Relaxed structures: SnGe3O8

In SnGe3O8, every Sn atom was replaced by Si, Ti or Pb. Each began in the structure of SnGe3O8, and the atoms and the lattice relaxed within its symmetry.

SnGe3O8 (P2/m), relaxed in r2SCAN:
{"group": "P2/m", "cell": {"a": 4.484, "b": 2.958, "c": 9.024, "beta": 90.34}, "sites": [["Ge", "1a", 0, 0, 0], ["Ge", "2n", 0.4995, 0.5, 0.7614], ["O", "2m", 0.3036, 0, 0.8544], ["O", "2m", 0.3146, 0, 0.3322], ["O", "2n", 0.1926, 0.5, 0.0939], ["O", "2n", 0.2135, 0.5, 0.607], ["Sn", "1c", 0, 0, 0.5]]}

SnGe3O8 (P2/m), relaxed in r2SCAN+rVV10:
{"group": "P2/m", "cell": {"a": 4.472, "b": 2.956, "c": 8.995, "beta": 90.33}, "sites": [["Ge", "1a", 0, 0, 0], ["Ge", "2n", 0.4996, 0.5, 0.7615], ["O", "2m", 0.3039, 0, 0.8548], ["O", "2m", 0.3145, 0, 0.3325], ["O", "2n", 0.1922, 0.5, 0.0943], ["O", "2n", 0.2134, 0.5, 0.6074], ["Sn", "1c", 0, 0, 0.5]]}

SiGe3O8 (P2/m), relaxed in r2SCAN:
{"group": "P2/m", "cell": {"a": 4.35, "b": 2.821, "c": 8.72, "beta": 90.36}, "sites": [["Ge", "1a", 0, 0, 0], ["Ge", "2n", 0.4991, 0.5, 0.7429], ["O", "2m", 0.2942, 0, 0.6445], ["O", "2m", 0.3076, 0, 0.1576], ["O", "2n", 0.1857, 0.5, 0.4087], ["O", "2n", 0.1954, 0.5, 0.9014], ["Si", "1c", 0, 0, 0.5]]}

SiGe3O8 (P2/m), relaxed in r2SCAN+rVV10:
{"group": "P2/m", "cell": {"a": 4.338, "b": 2.819, "c": 8.696, "beta": 90.35}, "sites": [["Ge", "1a", 0, 0, 0], ["Ge", "2n", 0.4991, 0.5, 0.743], ["O", "2m", 0.294, 0, 0.6445], ["O", "2m", 0.3071, 0, 0.1574], ["O", "2n", 0.186, 0.5, 0.4085], ["O", "2n", 0.1958, 0.5, 0.9012], ["Si", "1c", 0, 0, 0.5]]}

TiGe3O8 (P2/m), relaxed in r2SCAN:
{"group": "P2/m", "cell": {"a": 4.466, "b": 2.883, "c": 8.94, "beta": 90.12}, "sites": [["Ge", "1a", 0, 0, 0], ["Ge", "2n", 0.4996, 0.5, 0.2444], ["O", "2m", 0.3068, 0, 0.8517], ["O", "2m", 0.309, 0, 0.3403], ["O", "2n", 0.191, 0.5, 0.0965], ["O", "2n", 0.2027, 0.5, 0.6011], ["Ti", "1c", 0, 0, 0.5]]}

TiGe3O8 (P2/m), relaxed in r2SCAN+rVV10:
{"group": "P2/m", "cell": {"a": 4.452, "b": 2.881, "c": 8.915, "beta": 90.12}, "sites": [["Ge", "1a", 0, 0, 0], ["Ge", "2n", 0.4996, 0.5, 0.2444], ["O", "2m", 0.3065, 0, 0.8519], ["O", "2m", 0.3084, 0, 0.3404], ["O", "2n", 0.1913, 0.5, 0.0966], ["O", "2n", 0.2032, 0.5, 0.6012], ["Ti", "1c", 0, 0, 0.5]]}

PbGe3O8 (P2/m), relaxed in PBEsol:
{"group": "P2/m", "cell": {"a": 4.525, "b": 3.002, "c": 9.296, "beta": 90.26}, "sites": [["Ge", "1a", 0, 0, 0], ["Ge", "2n", 0.498, 0.5, 0.231], ["O", "2m", 0.2997, 0, 0.8566], ["O", "2m", 0.311, 0, 0.3185], ["O", "2n", 0.1946, 0.5, 0.0891], ["O", "2n", 0.2345, 0.5, 0.6101], ["Pb", "1c", 0, 0, 0.5]]}

PbGe3O8 (P2/m), relaxed in r2SCAN+rVV10:
{"group": "P2/m", "cell": {"a": 4.497, "b": 2.987, "c": 9.225, "beta": 90.24}, "sites": [["Ge", "1a", 0, 0, 0], ["Ge", "2n", 0.4978, 0.5, 0.2311], ["O", "2m", 0.3003, 0, 0.8573], ["O", "2m", 0.3116, 0, 0.3196], ["O", "2n", 0.1943, 0.5, 0.0898], ["O", "2n", 0.2326, 0.5, 0.6117], ["Pb", "1c", 0, 0, 0.5]]}

PbGe3O8 (P2/m), held on the lattice of SnGe3O8, relaxed in r2SCAN:
{"group": "P2/m", "cell": {"a": 4.487, "b": 2.959, "c": 9.016, "beta": 90.35}, "sites": [["Ge", "1a", 0, 0, 0], ["Ge", "2n", 0.4976, 0.5, 0.2313], ["O", "2m", 0.3035, 0, 0.859], ["O", "2m", 0.3128, 0, 0.3218], ["O", "2n", 0.1911, 0.5, 0.0919], ["O", "2n", 0.2319, 0.5, 0.6129], ["Pb", "1c", 0, 0, 0.5]]}

PbGe3O8 (P2/m), held on the lattice of SnGe3O8, relaxed in PBEsol:
{"group": "P2/m", "cell": {"a": 4.501, "b": 2.972, "c": 9.051, "beta": 90.32}, "sites": [["Ge", "1a", 0, 0, 0], ["Ge", "2n", 0.4975, 0.5, 0.2314], ["O", "2m", 0.301, 0, 0.8571], ["O", "2m", 0.3086, 0, 0.3196], ["O", "2n", 0.1933, 0.5, 0.0902], ["O", "2n", 0.2383, 0.5, 0.6095], ["Pb", "1c", 0, 0, 0.5]]}

PbGe3O8 (P2/m), held on the lattice of SnGe3O8, relaxed in r2SCAN+rVV10:
{"group": "P2/m", "cell": {"a": 4.473, "b": 2.957, "c": 8.993, "beta": 90.34}, "sites": [["Ge", "1a", 0, 0, 0], ["Ge", "2n", 0.4974, 0.5, 0.2314], ["O", "2m", 0.3025, 0, 0.8584], ["O", "2m", 0.3105, 0, 0.3212], ["O", "2n", 0.1921, 0.5, 0.0914], ["O", "2n", 0.2346, 0.5, 0.6119], ["Pb", "1c", 0, 0, 0.5]]}
